Orthorhombic YGaO3 from first principles

YGaO3 was modelled from LaInO3 (Imma) by replacing In by Ga, then replacing La by Y.

Structure relaxed by r2SCAN in the program VASP. Relaxed separately: the hybrid HSE06 (VASP) and PBEsol (VASP).

Computing times, on virtual CPUs of a shared Intel Xeon server
Method | k-points | One run
r2SCAN (VASP) | 7×7×7 | 2.8 min on 4 CPUs
PBEsol (VASP) | 7×7×7 | 3.2 min on 1 CPU
LAK (VASP) | 7×7×7 | 4.1 min on 2 CPUs
rMGGAC (VASP) | 7×7×7 | 2.7 min on 6 CPUs
HSE03 (VASP) | 4×4×4 | 22 min on 16 CPUs
HSE06 (VASP) | 3×3×3 | 6.7 min on 16 CPUs
One run is the wall time to compute the 10-atom cell from scratch, at fixed geometry with those k-points, plus any analysis of its bands, orbitals and charges, which differs between methods. Semilocal runs correct the energies, forces and stresses of HSE06 (VASP) for a coarse k-mesh, and a single run's time leaves them out.

A machine-learned potential finds that this structure, once disturbed, distorts and gains at least 9 meV per atom. The HSE06 k-mesh is coarse, which can put its gap about 0.05 eV off.

The crystal is orthorhombic (Imma). Its primitive cell in POSCAR format:
YGaO3
1.0
-2.6731 3.8587 2.6847
2.6731 -3.8587 2.6847
2.6731 3.8587 -2.6847
O Ga Y
6 2 2
Direct
0.641 0.891 0.75
0.359 0.109 0.25
0.8123 0.5 0.8123
0.1877 0.5 0.1877
0.1877 0 0.6877
0.8123 0 0.3123
0.5 0 0.5
0 0 0
0.2288 0.4788 0.75
0.7712 0.5212 0.25

Y has 5 O at 2.21 to 2.32 Å; Ga has 6 O at 1.95 to 2.02 Å.

Band gap (eV): r2SCAN gives 4.59, HSE06 gives 5.64, PBEsol gives 3.81
Formation energy (eV/atom): r2SCAN gives −2.991, HSE06 gives −2.839, PBEsol gives −2.795
Volume per atom (Å³): r2SCAN gives 11.08, HSE06 gives 11.04, PBEsol gives 11.01
Bulk modulus (GPa): r2SCAN gives 190, PBEsol gives 182
Harmonic-mean electron mass (m_e): r2SCAN gives 0.461, HSE06 gives 0.440, PBEsol gives 0.447
Long-wavelength refractive index: PBEsol gives 2.15

In r2SCAN the valence edge is mainly O p; the conduction edge is mainly Ga s and O s. rMGGAC in the program VASP disagrees on the harmonic-mean electron mass, giving 0.824 m_e.

A sample of this composition has been made, with a cell that fits P63cm (Geller et al., 1975).

At 0 K, PBEsol finds it unstable, with imaginary vibration at the zone centre (down to 69i cm⁻¹).